Relaxed structures: PdGaO2

In PdGaO2, every Ga atom was replaced by Al, In or Au. Each began in the structure of PdGaO2, and the atoms and the lattice relaxed within its symmetry.

PdGaO2 (P63/mmc), relaxed in AM05 (VASP):
{"group": "P6_3/mmc", "cell": {"a": 2.929, "c": 12.1}, "sites": [["Ga", "2a", 0, 0, 0], ["O", "4f", "1/3", "2/3", 0.0844], ["Pd", "2c", "1/3", "2/3", 0.25]]}

PdGaO2 (P63/mmc), relaxed in optPBE-vdW (VASP):
{"group": "P6_3/mmc", "cell": {"a": 2.979, "c": 12.302}, "sites": [["Ga", "2a", 0, 0, 0], ["O", "4f", "1/3", "2/3", 0.0837], ["Pd", "2c", "1/3", "2/3", 0.25]]}

PdAlO2 (P63/mmc), relaxed in PBEsol (our DFT code):
{"group": "P6_3/mmc", "cell": {"a": 2.829, "c": 11.9}, "sites": [["Al", "2a", 0, 0, 0], ["O", "4f", "1/3", "2/3", 0.081], ["Pd", "2c", "1/3", "2/3", 0.25]]}

PdAlO2 (P63/mmc), relaxed in AM05 (VASP):
{"group": "P6_3/mmc", "cell": {"a": 2.83, "c": 11.894}, "sites": [["Al", "2a", 0, 0, 0], ["O", "4f", "1/3", "2/3", 0.081], ["Pd", "2c", "1/3", "2/3", 0.25]]}

PdAlO2 (P63/mmc), relaxed in optPBE-vdW (VASP):
{"group": "P6_3/mmc", "cell": {"a": 2.867, "c": 12.076}, "sites": [["Al", "2a", 0, 0, 0], ["O", "4f", "1/3", "2/3", 0.08], ["Pd", "2c", "1/3", "2/3", 0.25]]}

PdInO2 (P63/mmc), relaxed in PBEsol (our DFT code):
{"group": "P6_3/mmc", "cell": {"a": 3.212, "c": 12.405}, "sites": [["In", "2a", 0, 0, 0], ["O", "4f", "1/3", "2/3", 0.0888], ["Pd", "2c", "1/3", "2/3", 0.25]]}

PdInO2 (P63/mmc), relaxed in AM05 (VASP):
{"group": "P6_3/mmc", "cell": {"a": 3.222, "c": 12.404}, "sites": [["In", "2a", 0, 0, 0], ["O", "4f", "1/3", "2/3", 0.0888], ["Pd", "2c", "1/3", "2/3", 0.25]]}

PdInO2 (P63/mmc), relaxed in optPBE-vdW (VASP):
{"group": "P6_3/mmc", "cell": {"a": 3.273, "c": 12.61}, "sites": [["In", "2a", 0, 0, 0], ["O", "4f", "1/3", "2/3", 0.0881], ["Pd", "2c", "1/3", "2/3", 0.25]]}

PdAuO2 (P63/mmc), unstable to distortion according to a learned potential, relaxed in r2SCAN (our DFT code):
{"group": "P6_3/mmc", "cell": {"a": 3.334, "c": 11.928}, "sites": [["Au", "2a", 0, 0, 0], ["O", "4f", "1/3", "2/3", 0.0851], ["Pd", "2c", "1/3", "2/3", 0.25]]}

PdAuO2 (P63/mmc), unstable to distortion according to a learned potential, relaxed in PBEsol (our DFT code):
{"group": "P6_3/mmc", "cell": {"a": 3.311, "c": 11.882}, "sites": [["Au", "2a", 0, 0, 0], ["O", "4f", "1/3", "2/3", 0.0859], ["Pd", "2c", "1/3", "2/3", 0.25]]}

PdAuO2 (P63/mmc), unstable to distortion according to a learned potential, relaxed in AM05 (VASP):
{"group": "P6_3/mmc", "cell": {"a": 3.314, "c": 11.88}, "sites": [["Au", "2a", 0, 0, 0], ["O", "4f", "1/3", "2/3", 0.086], ["Pd", "2c", "1/3", "2/3", 0.25]]}

PdAuO2 (P63/mmc), unstable to distortion according to a learned potential, relaxed in optPBE-vdW (VASP):
{"group": "P6_3/mmc", "cell": {"a": 3.369, "c": 12.166}, "sites": [["Au", "2a", 0, 0, 0], ["O", "4f", "1/3", "2/3", 0.087], ["Pd", "2c", "1/3", "2/3", 0.25]]}

PdAlO2 (P63/mmc), held on the lattice of PdGaO2, relaxed in r2SCAN (our DFT code):
{"group": "P6_3/mmc", "cell": {"a": 2.928, "c": 12.149}, "sites": [["Al", "2a", 0, 0, 0], ["O", "4f", "1/3", "2/3", 0.0791], ["Pd", "2c", "1/3", "2/3", 0.25]]}

PdAlO2 (P63/mmc), held on the lattice of PdGaO2, relaxed in PBEsol (our DFT code):
{"group": "P6_3/mmc", "cell": {"a": 2.925, "c": 12.105}, "sites": [["Al", "2a", 0, 0, 0], ["O", "4f", "1/3", "2/3", 0.0799], ["Pd", "2c", "1/3", "2/3", 0.25]]}

PdAlO2 (P63/mmc), held on the lattice of PdGaO2, relaxed in AM05 (VASP):
{"group": "P6_3/mmc", "cell": {"a": 2.929, "c": 12.1}, "sites": [["Al", "2a", 0, 0, 0], ["O", "4f", "1/3", "2/3", 0.0799], ["Pd", "2c", "1/3", "2/3", 0.25]]}

PdAlO2 (P63/mmc), held on the lattice of PdGaO2, relaxed in optPBE-vdW (VASP):
{"group": "P6_3/mmc", "cell": {"a": 2.979, "c": 12.301}, "sites": [["Al", "2a", 0, 0, 0], ["O", "4f", "1/3", "2/3", 0.0786], ["Pd", "2c", "1/3", "2/3", 0.25]]}
